Magnetic moments of Cr8Co4P11As (Pm)

The starting structure is that of Cr2CoP3 (Pm), with the P on one of its sites replaced by As.

Method
VASP relaxed the atoms and the lattice in PBE, with PBE PAW potentials (P, Cr_pv, Co, As), a 520 eV cutoff, Gaussian smearing of 0.1 eV and 5×9×2 k-points along the computed cell's own vectors. The spins are collinear and spin–orbit coupling is left out, so no moment has an orbital part. An atom's moment is the part within a sphere round it, so the atoms' moments needn't add up to the cell's. In a test, such moments on V to Ni lay typically 0.2 to 0.4 μB from measured ordered moments. In a test, a search of spin orders like the one below ended with antiparallel spins for three in four known antiferromagnets, and with parallel ones for seven in eight ferromagnets.

Computing times, on virtual CPUs of a shared Intel Xeon server
Method | k-points | Work | Runs | Total CPU time
PBE (VASP) | 5×9×2 | 1 cell of 24 atoms, relaxed | 4 | 8 h
A total includes any relaxation, mostly from another method's geometry, and further runs for band edges, spin states, other properties or references, whose cells and meshes can differ.

The PBE formation energy is against the pure elements, each relaxed by the same method, and has no fitted corrections. In a test on known compounds, such values lay typically 0.05 eV per atom from measured enthalpies, and over 0.18 in one case of ten. It doesn't show whether the crystal is stable against other compounds.

Results
Property | Method and value
Net spin moment of the 24-atom cell | PBE gives 6.15 μB
Formation energy | PBE gives −0.518 eV/atom
Volume | PBE gives 12.20 Å³ per atom

In PBE the state given has parallel spins, and no gap or one of under 0.1 eV. Its spins started with sizes of 3 μB on Cr and 2.5 μB on Co. The crystal was first relaxed from a start with parallel spins, and two other patterns of signs were then tried at that geometry. The first state is the one given. The nearest other had antiparallel spins that don't cancel, with a net moment of 0.26 μB for this cell, and lay within 1 meV per atom of Cr of it, above or below. So small a difference leaves the true order open. The relaxation kept the symmetry of the atoms and their starting spins. Any distortions of under 0.02 Å were then averaged out.

Structure
The crystal is monoclinic, Pm (No. 6), with a = 5.296 Å, b = 3.119 Å, c = 17.732 Å, β = 90.2°. These and the sites are of the conventional cell, and the computed one has 24 atoms.

Element | Site | Position | Spin moment in PBE (μB)
P | 1a | 0.6882, 0, 0.9782 | −0.03
P | 1a | 0.6892, 0, 0.3103 | −0.04
P | 1a | 0.1910, 0, 0.8564 | −0.03
P | 1a | 0.1841, 0, 0.5186 | −0.05
P | 1a | 0.1842, 0, 0.1858 | −0.04
P | 1b | 0.3052, 1/2, 0.6956 | −0.03
P | 1b | 0.3153, 1/2, 0.3568 | −0.03
P | 1b | 0.3171, 1/2, 0.0240 | −0.02
P | 1b | 0.8104, 1/2, 0.8108 | −0.02
P | 1b | 0.8068, 1/2, 0.4751 | −0.03
P | 1b | 0.8071, 1/2, 0.1418 | −0.02
Cr | 1a | 0.0082, 0, 0.3952 | 0.03
Cr | 1a | 0.0084, 0, 0.0626 | 0.13
Cr | 1b | 0.4968, 1/2, 0.9002 | 0.65
Cr | 1b | 0.4884, 1/2, 0.5651 | 1.46
Cr | 1b | 0.4924, 1/2, 0.2329 | 1.20
Cr | 1b | 0.9963, 1/2, 0.9346 | 0.69
Cr | 1b | 0.0074, 1/2, 0.6002 | 1.12
Cr | 1b | 0.9947, 1/2, 0.2671 | 0.64
Co | 1a | 0.4983, 0, 0.7705 | −0.02
Co | 1a | 0.5052, 0, 0.4327 | 0.22
Co | 1a | 0.5052, 0, 0.1001 | 0.27
Co | 1a | 0.0082, 0, 0.7383 | 0.00
As | 1a | 0.6920, 0, 0.6473 | −0.05